Relaxed structures: TiSi2

A uniaxial stress strained TiSi2 along [001]. Positive strain is tensile. The atoms and the rest of the lattice relaxed, so that the only stress is the imposed one.

TiSi2 (Fddd), relaxed in SCAN+rVV10 (VASP):
{"group": "Fddd", "origin": 2, "cell": {"a": 4.784, "b": 8.233, "c": 8.497}, "sites": [["Si", "16f", 0.125, 0.2886, 0.125], ["Ti", "8b", 0.125, 0.125, 0.625]]}

TiSi2 (Fddd), -1.2% uniaxial strain along [001], relaxed in r2SCAN (our DFT code):
{"group": "Fddd", "origin": 2, "cell": {"a": 4.793, "b": 8.224, "c": 8.43}, "sites": [["Si", "16f", 0.125, 0.288, 0.125], ["Ti", "8b", 0.125, 0.125, 0.625]]}

TiSi2 (Fddd), -1.2% uniaxial strain along [001], relaxed in PBEsol (our DFT code):
{"group": "Fddd", "origin": 2, "cell": {"a": 4.775, "b": 8.176, "c": 8.408}, "sites": [["Si", "16f", 0.125, 0.2892, 0.125], ["Ti", "8b", 0.125, 0.125, 0.625]]}

TiSi2 (Fddd), -1.2% uniaxial strain along [001], relaxed in SCAN+rVV10 (VASP):
{"group": "Fddd", "origin": 2, "cell": {"a": 4.802, "b": 8.24, "c": 8.395}, "sites": [["Si", "16f", 0.125, 0.2892, 0.125], ["Ti", "8b", 0.125, 0.125, 0.625]]}

TiSi2 (Fddd), +1.2% uniaxial strain along [001], relaxed in r2SCAN (our DFT code):
{"group": "Fddd", "origin": 2, "cell": {"a": 4.762, "b": 8.213, "c": 8.635}, "sites": [["Si", "16f", 0.125, 0.2867, 0.125], ["Ti", "8b", 0.125, 0.125, 0.625]]}

TiSi2 (Fddd), +1.2% uniaxial strain along [001], relaxed in PBEsol (our DFT code):
{"group": "Fddd", "origin": 2, "cell": {"a": 4.743, "b": 8.165, "c": 8.612}, "sites": [["Si", "16f", 0.125, 0.288, 0.125], ["Ti", "8b", 0.125, 0.125, 0.625]]}

TiSi2 (Fddd), +1.2% uniaxial strain along [001], relaxed in SCAN+rVV10 (VASP):
{"group": "Fddd", "origin": 2, "cell": {"a": 4.768, "b": 8.228, "c": 8.599}, "sites": [["Si", "16f", 0.125, 0.2881, 0.125], ["Ti", "8b", 0.125, 0.125, 0.625]]}

TiSi2 (Fddd), +1.2% uniaxial strain along [001], relaxed in r2SCAN+rVV10 (our DFT code):
{"group": "Fddd", "origin": 2, "cell": {"a": 4.754, "b": 8.195, "c": 8.624}, "sites": [["Si", "16f", 0.125, 0.287, 0.125], ["Ti", "8b", 0.125, 0.125, 0.625]]}

TiSi2 (Fddd), +2.4% uniaxial strain along [001], relaxed in r2SCAN (our DFT code):
{"group": "Fddd", "origin": 2, "cell": {"a": 4.75, "b": 8.209, "c": 8.737}, "sites": [["Si", "16f", 0.125, 0.2863, 0.125], ["Ti", "8b", 0.125, 0.125, 0.625]]}

TiSi2 (Fddd), +2.4% uniaxial strain along [001], relaxed in PBEsol (our DFT code):
{"group": "Fddd", "origin": 2, "cell": {"a": 4.731, "b": 8.161, "c": 8.714}, "sites": [["Si", "16f", 0.125, 0.2876, 0.125], ["Ti", "8b", 0.125, 0.125, 0.625]]}

TiSi2 (Fddd), +2.4% uniaxial strain along [001], relaxed in SCAN+rVV10 (VASP):
{"group": "Fddd", "origin": 2, "cell": {"a": 4.754, "b": 8.223, "c": 8.701}, "sites": [["Si", "16f", 0.125, 0.2876, 0.125], ["Ti", "8b", 0.125, 0.125, 0.625]]}

TiSi2 (Fddd), +2.4% uniaxial strain along [001], other dimensions held, relaxed in r2SCAN (our DFT code):
{"group": "Fddd", "origin": 2, "cell": {"a": 4.775, "b": 8.218, "c": 8.737}, "sites": [["Si", "16f", 0.125, 0.2863, 0.125], ["Ti", "8b", 0.125, 0.125, 0.625]]}

TiSi2 (Fddd), +2.4% uniaxial strain along [001], other dimensions held, relaxed in PBEsol (our DFT code):
{"group": "Fddd", "origin": 2, "cell": {"a": 4.758, "b": 8.17, "c": 8.714}, "sites": [["Si", "16f", 0.125, 0.2876, 0.125], ["Ti", "8b", 0.125, 0.125, 0.625]]}

TiSi2 (Fddd), +2.4% uniaxial strain along [001], other dimensions held, relaxed in SCAN+rVV10 (VASP):
{"group": "Fddd", "origin": 2, "cell": {"a": 4.784, "b": 8.234, "c": 8.701}, "sites": [["Si", "16f", 0.125, 0.2876, 0.125], ["Ti", "8b", 0.125, 0.125, 0.625]]}
